VAgAu (Cm)

VAgAu was modelled from VAu2 (C2/m) by making a 1 + 1 superlattice of Au and Ag (001) planes.

Method
VASP relaxed the cell in r2SCAN, with PBE PAW potentials (V_sv, Ag, Au), a 500 eV cutoff, Gaussian smearing of 0.1 eV. That geometry also served for the hybrid HSE06 (VASP). A copy was also relaxed with PBEsol (VASP) and the machine-learned potential PET-OMAD-S.

Computing times, on virtual CPUs of a shared Intel Xeon server
Method | k-points | One run
r2SCAN (VASP) | 9×9×8 | not given
r2SCAN (GPAW) | 9×9×8 | 5.4 min on 8 CPUs
PBEsol (VASP) | 9×9×8 | not given
MS-B86bl (VASP) | 9×9×8 | not given
LAK (VASP) | 9×9×8 | not given
HSE06 (VASP) | 8×8×8 | not given
PET-OMAD-S | n/a | under 1 s on 1 CPU
One run is the wall time to compute the 6-atom cell from scratch, at fixed geometry with those k-points, plus any analysis of its bands, orbitals and charges, which differs between methods. HSE06 (VASP) takes its exact exchange from every second k-point along each axis.

HSE06 tends to make a metal's bands too wide and its moments too large, so a GGA is often nearer to measurement. The density of states is a broadened average over interpolated bands, and can be 20% or more from the value at the Fermi level itself.

Structure
The crystal is monoclinic (Cm). Its primitive cell in POSCAR format:
VAgAu
1.0
4.9111 0.0221 0.0988
-2.4218 4.2725 0.0988
0.8328 1.4368 4.7124
V Ag Au
2 2 2
Direct
0.8189 0.8189 0.1831
0.1807 0.1807 0.8124
0.1018 0.4314 0.2598
0.4314 0.1018 0.2598
0.8983 0.569 0.7424
0.569 0.8983 0.7424

Properties
Method | Formation energy (eV/atom) | Volume per atom (Å³) | Bulk modulus (GPa) | Density of states within 0.4 eV of E_F (states/eV per atom)
r2SCAN | 0.159 | 16.29 | n/a | 0.56
HSE06 | n/a | n/a | n/a | 0.30
PBEsol | 0.127 | 15.74 | n/a | 0.69
PET-OMAD-S | 0.135 | 15.57 | 137 | n/a

It has no band gap in r2SCAN, and the states at the Fermi level are mainly V d. It has none in HSE06 either.

Stability
At 0 K, PET-OMAD-S finds no imaginary vibration in a supercell of 48 atoms. In r2SCAN it is unstable against its elements.